Relaxed structures: CuInSn

The amount of Ga in CuInSn was varied, by putting it in place of one In atom in cells of 24 and 12 atoms. In each cell the atoms and the lattice relaxed.

CuInSn (F-43m), relaxed in optPBE-vdW (VASP):
{"group": "F-43m", "cell": {"a": 6.485}, "sites": [["Cu", "4a", 0, 0, 0], ["In", "4c", 0.25, 0.25, 0.25], ["Sn", "4d", 0.25, 0.25, 0.75]]}

CuInSn (F-43m), relaxed in AM05 (VASP):
{"group": "F-43m", "cell": {"a": 6.317}, "sites": [["Cu", "4a", 0, 0, 0], ["In", "4c", 0.25, 0.25, 0.25], ["Sn", "4d", 0.25, 0.25, 0.75]]}

Ga substituting for In in CuInSn (F-43m), 12.5% Ga, relaxed in r2SCAN (our DFT code):
{"group": "F-43m", "cell": {"a": 12.647}, "sites": [["Cu", "16e", 0.1253, 0.1253, 0.1253], ["Cu", "16e", 0.1284, 0.1284, 0.6284], ["Ga", "4d", 0.25, 0.25, 0.75], ["In", "4c", 0.25, 0.25, 0.25], ["In", "24f", 0, 0, 0.2507], ["Sn", "4a", 0, 0, 0], ["Sn", "4b", 0, 0, 0.5], ["Sn", "24g", 0.0024, 0.25, 0.75]]}

Ga substituting for In in CuInSn (F-43m), 12.5% Ga, relaxed in PBEsol (our DFT code):
{"group": "F-43m", "cell": {"a": 12.579}, "sites": [["Cu", "16e", 0.1253, 0.1253, 0.1253], ["Cu", "16e", 0.1283, 0.1283, 0.6283], ["Ga", "4d", 0.25, 0.25, 0.75], ["In", "4c", 0.25, 0.25, 0.25], ["In", "24f", 0, 0, 0.2507], ["Sn", "4a", 0, 0, 0], ["Sn", "4b", 0, 0, 0.5], ["Sn", "24g", 0.0024, 0.25, 0.75]]}

Ga substituting for In in CuInSn (F-43m), 12.5% Ga, relaxed in optPBE-vdW (VASP):
{"group": "F-43m", "cell": {"a": 12.917}, "sites": [["Cu", "16e", 0.1253, 0.1253, 0.1253], ["Cu", "16e", 0.1289, 0.1289, 0.6289], ["Ga", "4d", 0.25, 0.25, 0.75], ["In", "4c", 0.25, 0.25, 0.25], ["In", "24f", 0, 0, 0.2509], ["Sn", "4a", 0, 0, 0], ["Sn", "4b", 0, 0, 0.5], ["Sn", "24g", 0.0022, 0.25, 0.75]]}

Ga substituting for In in CuInSn (F-43m), 12.5% Ga, relaxed in HSE06 (our DFT code):
{"group": "F-43m", "cell": {"a": 12.721}, "sites": [["Cu", "16e", 0.1253, 0.1253, 0.1253], ["Cu", "16e", 0.1281, 0.1281, 0.6281], ["Ga", "4d", 0.25, 0.25, 0.75], ["In", "4c", 0.25, 0.25, 0.25], ["In", "24f", 0, 0, 0.2507], ["Sn", "4a", 0, 0, 0], ["Sn", "4b", 0, 0, 0.5], ["Sn", "24g", 0.0024, 0.25, 0.75]]}

Ga substituting for In in CuInSn (F-43m), 25% Ga, relaxed in r2SCAN (our DFT code):
{"group": "P-43m", "cell": {"a": 6.302}, "sites": [["Cu", "4e", 0.2422, 0.2422, 0.7578], ["Ga", "1a", 0, 0, 0], ["In", "3c", 0, 0.5, 0.5], ["Sn", "1b", 0.5, 0.5, 0.5], ["Sn", "3d", 0, 0, 0.5]]}

Ga substituting for In in CuInSn (F-43m), 25% Ga, relaxed in PBEsol (our DFT code):
{"group": "P-43m", "cell": {"a": 6.268}, "sites": [["Cu", "4e", 0.2425, 0.2425, 0.7575], ["Ga", "1a", 0, 0, 0], ["In", "3c", 0, 0.5, 0.5], ["Sn", "1b", 0.5, 0.5, 0.5], ["Sn", "3d", 0, 0, 0.5]]}

Ga substituting for In in CuInSn (F-43m), 25% Ga, relaxed in optPBE-vdW (VASP):
{"group": "P-43m", "cell": {"a": 6.428}, "sites": [["Cu", "4e", 0.2418, 0.2418, 0.7582], ["Ga", "1a", 0, 0, 0], ["In", "3c", 0, 0.5, 0.5], ["Sn", "1b", 0.5, 0.5, 0.5], ["Sn", "3d", 0, 0, 0.5]]}

Ga substituting for In in CuInSn (F-43m), 25% Ga, relaxed in AM05 (VASP):
{"group": "P-43m", "cell": {"a": 6.27}, "sites": [["Cu", "4e", 0.2426, 0.2426, 0.7574], ["Ga", "1a", 0, 0, 0], ["In", "3c", 0, 0.5, 0.5], ["Sn", "1b", 0.5, 0.5, 0.5], ["Sn", "3d", 0, 0, 0.5]]}

Ga substituting for In in CuInSn (F-43m), 25% Ga, relaxed in LAK (VASP):
{"group": "P-43m", "cell": {"a": 6.441}, "sites": [["Cu", "4e", 0.2397, 0.2397, 0.7603], ["Ga", "1a", 0, 0, 0], ["In", "3c", 0, 0.5, 0.5], ["Sn", "1b", 0.5, 0.5, 0.5], ["Sn", "3d", 0, 0, 0.5]]}

Ga substituting for In in CuInSn (F-43m), 25% Ga, relaxed in HSE06 (our DFT code):
{"group": "P-43m", "cell": {"a": 6.34}, "sites": [["Cu", "4e", 0.2428, 0.2428, 0.7572], ["Ga", "1a", 0, 0, 0], ["In", "3c", 0, 0.5, 0.5], ["Sn", "1b", 0.5, 0.5, 0.5], ["Sn", "3d", 0, 0, 0.5]]}
